Computed properties of Cr2Fe (Cmcm)

This crystal was built from Cr2Fe (Fmmm) by relaxing it anew from a structure of space group Cmcm.

The geometry is from PBEsol (Quantum ESPRESSO, 90 Ry cutoff) under symmetry constraints. Single-point runs followed with MVS (VASP). Values from the machine-learned potential PET-OMat-S and r2SCAN (VASP) follow a separate relaxation.

Computing times, on virtual CPUs of a shared Intel Xeon server
Method | k-points | One run
PBEsol (Quantum ESPRESSO) | 9×9×12 | 6.4 min on 16 CPUs
MVS (VASP) | 9×9×12 | not given
r2SCAN (VASP) | 9×9×12 | not given
PET-OMat-S | n/a | under 1 s on 1 CPU
PBEsol+DMFT (w2dynamics) | 12×10×10 | not given
One run is the wall time to compute the 6-atom cell from scratch, at fixed geometry with those k-points, plus any analysis of its bands, orbitals and charges, which differs between methods. DMFT's k-points and times are for primitive cells, which can have fewer atoms, and one run covers its bands and all the iterations of its loop.

MVS is the meta-GGA “made very simple”, a forerunner of SCAN. The density of states is a broadened average over interpolated bands, and can be 20% or more from the value at the Fermi level itself. The spins were started parallel, and another order may lie lower.

Orthorhombic, Cmcm (No. 63), with a = 3.965 Å, b = 11.672 Å, c = 2.851 Å
Cr 4c (0, 0.0821, 3/4), 4c (0, 0.2453, 1/4)
Fe 4c (0, 0.5836, 1/4)

Property | PBEsol | PET-OMat-S | MVS | r2SCAN
Formation energy (eV/atom) | 0.095 | 0.100 | n/a | 0.324
Spin moment per atom (μB) | 0.60 | n/a | 0.77 | 0.72
Volume per atom (Å³) | 11.00 | 11.42 | n/a | 11.33
Bulk modulus (GPa) | n/a | 162 | n/a | n/a
Density of states at E_F (states/eV per atom) | 1.05 | n/a | 0.86 | 0.80

It has no band gap in PBEsol, and the states at the Fermi level are mainly Cr d and Fe d. Dynamical mean-field theory (PBEsol+DMFT in w2dynamics; U = 4.5 eV and J = 0.7 eV on Cr d; U = 6.6 eV and J = 0.82 eV on Fe d) describes the paramagnet at 600 K. Such results depend on U and J. The paramagnet is a metal whose quasiparticles are damped, so its mass enhancement is rough. It has a mass enhancement of 2.1 and unscreened d moments of up to 1.1 μB.

At 0 K, PET-OMat-S finds no imaginary vibration in a supercell of 12 atoms. In PBEsol another structure, of space group Fmmm, lies 45 meV/atom lower.